Relaxed structures: NbSe2

In NbSe2, every Se atom was replaced by S or Te. Each began in the structure of NbSe2, and the atoms and the lattice relaxed within its symmetry.

NbSe2 (P63/mmc), relaxed in rev-vdW-DF2 (VASP):
{"group": "P6_3/mmc", "cell": {"a": 3.46, "c": 12.87}, "sites": [["Nb", "2c", "1/3", "2/3", 0.25], ["Se", "4f", "1/3", "2/3", 0.6189]]}

NbSe2 (P63/mmc), relaxed in vdW-DF-C09 (SIESTA):
{"group": "P6_3/mmc", "cell": {"a": 3.447, "c": 12.772}, "sites": [["Nb", "2c", "1/3", "2/3", 0.25], ["Se", "4f", "1/3", "2/3", 0.6177]]}

NbS2 (P63/mmc), relaxed in rev-vdW-DF2 (VASP):
{"group": "P6_3/mmc", "cell": {"a": 3.335, "c": 12.187}, "sites": [["Nb", "2c", "1/3", "2/3", 0.25], ["S", "4f", "1/3", "2/3", 0.6209]]}

NbS2 (P63/mmc), relaxed in r2SCAN+rVV10 (VASP):
{"group": "P6_3/mmc", "cell": {"a": 3.337, "c": 12.265}, "sites": [["Nb", "2c", "1/3", "2/3", 0.25], ["S", "4f", "1/3", "2/3", 0.6234]]}

NbTe2 (P63/mmc), relaxed in rVV10 (our DFT code):
{"group": "P6_3/mmc", "cell": {"a": 3.731, "c": 14.063}, "sites": [["Nb", "2c", "1/3", "2/3", 0.25], ["Te", "4f", "1/3", "2/3", 0.6183]]}

NbTe2 (P63/mmc), relaxed in rev-vdW-DF2 (VASP):
{"group": "P6_3/mmc", "cell": {"a": 3.663, "c": 13.893}, "sites": [["Nb", "2c", "1/3", "2/3", 0.25], ["Te", "4f", "1/3", "2/3", 0.6168]]}

NbTe2 (P63/mmc), relaxed in r2SCAN+rVV10 (VASP):
{"group": "P6_3/mmc", "cell": {"a": 3.691, "c": 13.969}, "sites": [["Nb", "2c", "1/3", "2/3", 0.25], ["Te", "4f", "1/3", "2/3", 0.6197]]}

NbTe2 (P63/mmc), relaxed in vdW-DF-C09 (SIESTA):
{"group": "P6_3/mmc", "cell": {"a": 3.658, "c": 13.778}, "sites": [["Nb", "2c", "1/3", "2/3", 0.25], ["Te", "4f", "1/3", "2/3", 0.6154]]}

NbS2 (P63/mmc), held on the lattice of NbSe2, relaxed in r2SCAN+D3(BJ) (our DFT code):
{"group": "P6_3/mmc", "cell": {"a": 3.459, "c": 12.907}, "sites": [["Nb", "2c", "1/3", "2/3", 0.25], ["S", "4f", "1/3", "2/3", 0.6322]]}

NbS2 (P63/mmc), held on the lattice of NbSe2, relaxed in rVV10 (our DFT code):
{"group": "P6_3/mmc", "cell": {"a": 3.507, "c": 12.982}, "sites": [["Nb", "2c", "1/3", "2/3", 0.25], ["S", "4f", "1/3", "2/3", 0.6312]]}

NbS2 (P63/mmc), held on the lattice of NbSe2, relaxed in rev-vdW-DF2 (VASP):
{"group": "P6_3/mmc", "cell": {"a": 3.46, "c": 12.87}, "sites": [["Nb", "2c", "1/3", "2/3", 0.25], ["S", "4f", "1/3", "2/3", 0.6303]]}

NbS2 (P63/mmc), held on the lattice of NbSe2, relaxed in r2SCAN+rVV10 (VASP):
{"group": "P6_3/mmc", "cell": {"a": 3.465, "c": 12.98}, "sites": [["Nb", "2c", "1/3", "2/3", 0.25], ["S", "4f", "1/3", "2/3", 0.6329]]}
